Computed properties of ScIn2AlN4 (Cm)

ScIn2AlN4 was modelled from Ga3AlN4 (Cm; itself made from GaN by substitution) by replacing 66.7% of the Ga by In in an ordered pattern, then replacing Ga by Sc.

Method
The geometry is from PBE (ABINIT, 35 Ha cutoff) under symmetry constraints. Single-point runs followed with r2SCAN (GPAW). Values from the machine-learned potential SevenNet-l3i5 follow a separate relaxation.

Computing times, on virtual CPUs of a shared server
Method | k-points | One run
PBE (ABINIT) | 8×8×5 | 2.9 min on 16 CPUs
r2SCAN (GPAW) | 8×8×5 | not given
SevenNet-l3i5 | n/a | under 1 s on 1 CPU
One run is the wall time to compute the 8-atom cell from scratch, at fixed geometry with those k-points, plus any analysis of its bands, orbitals and charges, which differs between methods.

Structure
data_ScIn2AlN4
_symmetry_space_group_name_H-M 'Cm'
_symmetry_Int_Tables_number 8
_cell_length_a 12.561
_cell_length_b 3.451
_cell_length_c 5.959
_cell_angle_alpha 90
_cell_angle_beta 118.28
_cell_angle_gamma 90
loop_
_atom_site_label
_atom_site_fract_x
_atom_site_fract_y
_atom_site_fract_z
N1 0.0736 0 0.4056
N2 0.7945 0 0.4869
N3 0.5599 0 0.8989
N4 0.3172 0 0.9529
Al1 0.2475 0 0.5864
Sc1 0.5099 0 0.1798
In1 0.7537 0 0.0785
In2 0.9938 0 0.6609

Sc has 4 N at 2.05 to 2.14 Å; Al has 4 N at 1.92 to 2.00 Å; In has 4 N at 2.14 to 2.24 Å.

Properties
Property | Method and value
Band gap (eV) | PBE gives 1.25, r2SCAN gives 1.58
Formation energy (eV/atom) | PBE gives −0.655, SevenNet-l3i5 gives −0.692
Volume per atom (Å³) | PBE gives 14.22, SevenNet-l3i5 gives 14.16
Bulk modulus (GPa) | SevenNet-l3i5 gives 139

In PBE the gap is indirect; the valence edge is mainly N p.

Stability
At 0 K, SevenNet-l3i5 finds no imaginary vibration in a supercell of 64 atoms.